Relaxed structures: MoReS2Te2

In MoReS2Te2, one S atom in 8 (next to 2 Mo and 1 Re) was replaced by N, P or I. All runs used one cell of 24 atoms, in which the atoms and the lattice relaxed.

N substituting for S (next to 2 Mo and 1 Re) in MoReS2Te2 (Imm2), 1 in 8, relaxed in r2SCAN (VASP):
24
Lattice="-7.0534 0 0.0077 0 -7.3565 0 -0.0113 0 10.194" pbc="T T T"
Mo -6.995 -5.953 0.974
Mo -6.995 -1.404 0.974
N -5.632 0 1.037
Te -5.279 -3.678 1.337
S -1.804 0 1.348
Te -1.776 -3.678 1.351
S -3.529 -5.545 3.786
Te -7.044 -5.443 3.812
Te -7.044 -1.914 3.812
S -3.529 -1.811 3.786
Re -4.903 -3.678 4.115
Re -2.148 -3.678 4.116
Mo -3.519 -5.077 6.086
Mo -3.519 -2.279 6.086
S -5.37 -3.678 6.421
S -1.667 -3.678 6.415
Te -5.259 0 6.433
Te -1.792 0 6.474
S -7.04 -5.474 8.875
S -7.04 -1.883 8.875
Te -3.514 -5.604 8.958
Te -3.514 -1.752 8.958
Re -5.678 0 9.18
Re -1.348 0 9.236

N substituting for S (next to 2 Mo and 1 Re) in MoReS2Te2 (Imm2), 1 in 8, relaxed in PBEsol (VASP):
24
Lattice="-6.9894 0 0.0036 0 -7.2452 0 -0.0055 0 10.0549" pbc="T T T"
Mo -6.939 -5.856 0.964
Mo -6.939 -1.389 0.964
N -5.557 0 1.034
Te -5.225 -3.623 1.305
Te -1.76 -3.623 1.314
S -1.814 0 1.344
S -3.49 -5.487 3.718
S -3.49 -1.758 3.718
Te -6.976 -5.377 3.769
Te -6.976 -1.869 3.769
Re -4.856 -3.623 4.058
Re -2.117 -3.623 4.058
Mo -3.481 -5.013 6.013
Mo -3.481 -2.233 6.013
S -1.629 -3.623 6.348
Te -5.21 0 6.323
S -5.334 -3.623 6.354
Te -1.762 0 6.36
S -6.975 -5.365 8.731
S -6.975 -1.88 8.731
Te -3.48 -5.501 8.834
Te -3.48 -1.744 8.834
Re -5.62 0 9.057
Re -1.34 0 9.101

P substituting for S (next to 2 Mo and 1 Re) in MoReS2Te2 (Imm2), 1 in 8, relaxed in r2SCAN (VASP):
24
Lattice="-7.0144 0 0.0316 0 -7.3711 0 -0.0455 0 10.2993" pbc="T T T"
Mo -0.007 -5.935 0.978
Mo -0.007 -1.436 0.978
P -5.172 0 1.327
S -1.839 0 1.318
Te -5.279 -3.686 1.405
Te -1.82 -3.686 1.385
S -3.532 -5.558 3.843
Te -0.019 -5.448 3.806
Te -0.019 -1.923 3.806
S -3.532 -1.813 3.843
Re -4.903 -3.686 4.168
Re -2.164 -3.686 4.157
Mo -3.529 -5.084 6.139
Mo -3.529 -2.287 6.139
S -5.378 -3.686 6.475
S -1.675 -3.686 6.461
Te -5.264 0 6.528
Te -1.805 0 6.549
Te -3.538 -5.601 8.998
S -7.041 -5.497 9.007
S -7.041 -1.875 9.007
Te -3.538 -1.77 8.998
Re -5.672 0 9.313
Re -1.404 0 9.312

P substituting for S (next to 2 Mo and 1 Re) in MoReS2Te2 (Imm2), 1 in 8, relaxed in PBEsol (VASP):
24
Lattice="-6.9472 0 0.0247 0 -7.2513 0 -0.0356 0 10.1534" pbc="T T T"
Mo -0.009 -5.829 0.973
Mo -0.009 -1.422 0.973
Te -1.798 -3.626 1.342
P -5.088 0 1.334
S -1.846 0 1.317
Te -5.217 -3.626 1.362
S -3.494 -5.496 3.765
Te -0.013 -5.377 3.759
Te -0.013 -1.874 3.759
S -3.494 -1.755 3.765
Re -4.855 -3.626 4.103
Re -2.133 -3.626 4.093
Mo -3.49 -5.015 6.057
Mo -3.49 -2.236 6.057
S -5.341 -3.626 6.4
S -1.636 -3.626 6.386
Te -5.213 0 6.416
Te -1.777 0 6.437
Te -3.499 -5.492 8.876
S -6.968 -5.38 8.856
S -6.968 -1.872 8.856
Te -3.499 -1.759 8.876
Re -5.607 0 9.176
Re -1.389 0 9.176

I substituting for S (next to 2 Mo and 1 Re) in MoReS2Te2 (Imm2), 1 in 8, relaxed in r2SCAN (VASP):
24
Lattice="-7.1318 0 0.0093 0 -7.3911 0 -0.0131 0 10.2867" pbc="T T T"
Mo -0.026 -5.951 0.973
Mo -0.026 -1.44 0.973
Te -5.412 -3.696 1.346
Te -1.785 -3.696 1.333
S -1.828 0 1.301
I -5.02 0 1.51
S -3.584 -5.55 3.831
Te -0.045 -5.44 3.84
Te -0.045 -1.951 3.84
S -3.584 -1.841 3.831
Re -4.988 -3.696 4.14
Re -2.204 -3.696 4.14
Mo -3.589 -5.096 6.121
Mo -3.589 -2.295 6.121
S -5.445 -3.696 6.448
S -1.734 -3.696 6.446
Te -5.354 0 6.498
Te -1.833 0 6.502
Te -3.563 -5.617 8.945
Te -3.563 -1.774 8.945
S -7.134 -5.53 8.96
S -7.134 -1.861 8.96
Re -5.734 0 9.258
Re -1.388 0 9.277

I substituting for S (next to 2 Mo and 1 Re) in MoReS2Te2 (Imm2), 1 in 8, relaxed in PBEsol (VASP):
24
Lattice="-7.0647 0 0.004 0 -7.2783 0 -0.0056 0 10.1392" pbc="T T T"
Mo -0.024 -5.851 0.966
Mo -0.024 -1.428 0.966
Te -5.349 -3.639 1.306
Te -1.772 -3.639 1.298
S -1.829 0 1.306
I -4.958 0 1.503
S -3.543 -5.493 3.756
Te -0.037 -5.374 3.794
Te -0.037 -1.905 3.794
S -3.543 -1.786 3.756
Re -4.938 -3.639 4.074
Re -2.173 -3.639 4.077
Mo -3.551 -5.032 6.04
Mo -3.551 -2.246 6.04
S -5.407 -3.639 6.372
S -1.696 -3.639 6.374
Te -5.301 0 6.379
Te -1.807 0 6.389
Te -3.527 -5.518 8.825
S -7.065 -5.419 8.807
S -7.065 -1.86 8.807
Te -3.527 -1.761 8.825
Re -5.676 0 9.117
Re -1.377 0 9.143
